Computed properties of LiAgWO4 (I-4)

This crystal was derived from LiAgMoO4 (I-4) by replacing Mo by W.

The geometry is from PBEsol (VASP, 520 eV cutoff) under symmetry constraints. Single-point runs followed with the hybrid HSE06 (Quantum ESPRESSO) and r2SCAN (Quantum ESPRESSO). Values from the machine-learned potential MACE-MPA-0 follow a separate relaxation.

Computing times, on virtual CPUs of a shared AMD EPYC server
Method | k-points | One run
PBEsol (VASP) | 7×7×7 | not given
r2SCAN (Quantum ESPRESSO) | 7×7×7 | 7.2 min on 16 CPUs
mBEEF (VASP) | 7×7×7 | not given
HSE06 (Quantum ESPRESSO) | 4×4×4 | 29 min on 16 CPUs
DD-RSH-CAM (VASP) | 4×4×4 | not given
RPA@r2SCAN (VASP) | n/a | not given
HSE06+BSE (VASP) | 6×6×6 | not given
MACE-MPA-0 | n/a | under 1 s on 1 CPU
One run is the wall time to compute the 7-atom cell from scratch, at fixed geometry with those k-points, plus any analysis of its bands, orbitals and charges, which differs between methods. One run of DD-RSH-CAM (VASP) leaves out the run for its permittivity. The time of a method with +BSE in its name includes its semilocal bands and screening, but not the run whose gap it borrows. The RPA's time for a cell covers about twenty starts of its program, on the primitive cell and several k-meshes, which count as one run.

Spin-orbit coupling is left out of the properties listed below, though the crystal holds W.

The crystal is tetragonal (I-4). Its primitive cell in fractional coordinates:
a, b, c = 5.575, 5.575, 5.575 Å; α, β, γ = 126.24°, 126.24°, 79.49°
Li 0 0 0
O 0.9554 0.3951 0.0944
O 0.6049 0.6993 0.5603
O 0.3007 0.861 0.9056
O 0.139 0.0446 0.4397
W 0.25 0.75 0.5
Ag 0.5 0.5 0

Li has 4 O at 1.94 Å; Ag has 4 O at 2.30 Å; W has 4 O at 1.80 Å.

Property | Method and value
Band gap (eV) | PBEsol gives 2.53, HSE06 gives 4.22, r2SCAN gives 3.07
Formation energy (eV/atom) | PBEsol gives −1.724
Volume per atom (Å³) | PBEsol gives 15.56, MACE-MPA-0 gives 17.18
Mean static permittivity | PBEsol gives 6.0
Bulk modulus (GPa) | PBEsol gives 39, MACE-MPA-0 gives 34
Harmonic-mean electron mass (m_e) | PBEsol gives 0.689, r2SCAN gives 0.721

In PBEsol the gap is indirect; the valence edge is mainly Ag d and O p. The hybrid DD-RSH-CAM in the program VASP disagrees on the band gap, giving 6.11 eV. Excitons were added by the Bethe-Salpeter equation (HSE06+BSE, in VASP), on r2SCAN bands moved rigidly to the gap of HSE06. In tests, such excitons' binding energies lay 10 to 90% above those of published calculations. The ions are held still. In a polar crystal their screening weakens the real binding, at times severalfold if it is well under 1 eV. The equation's k-mesh and limited bands can put its refractive index 5% off, or 10% near the absorption edge. HSE06's gap is often 1 to 3 eV too narrow in a wide-gap crystal, and about 1 eV in a thin film, which puts the excitons too low by as much, and an index up to 15% too high. In HSE06+BSE, the lowest direct exciton's binding energy is 1.34 eV, the lowest bright exciton's energy is 3.50 eV and the mean refractive index at 589 nm is 1.97. The binding energy counts from the smallest direct gap, and that exciton is bright.

At 0 K, PBEsol finds no imaginary vibration at the zone centre. The RPA's numerical error is about 5 meV per atom in a crystal with a clear gap and 15 in one without, or at times three times that, so it doesn't resolve smaller differences. In RPA@r2SCAN (VASP), at the PBEsol geometry and so with some strain energy, this crystal's formation energy from the elements is −1.783 eV/atom.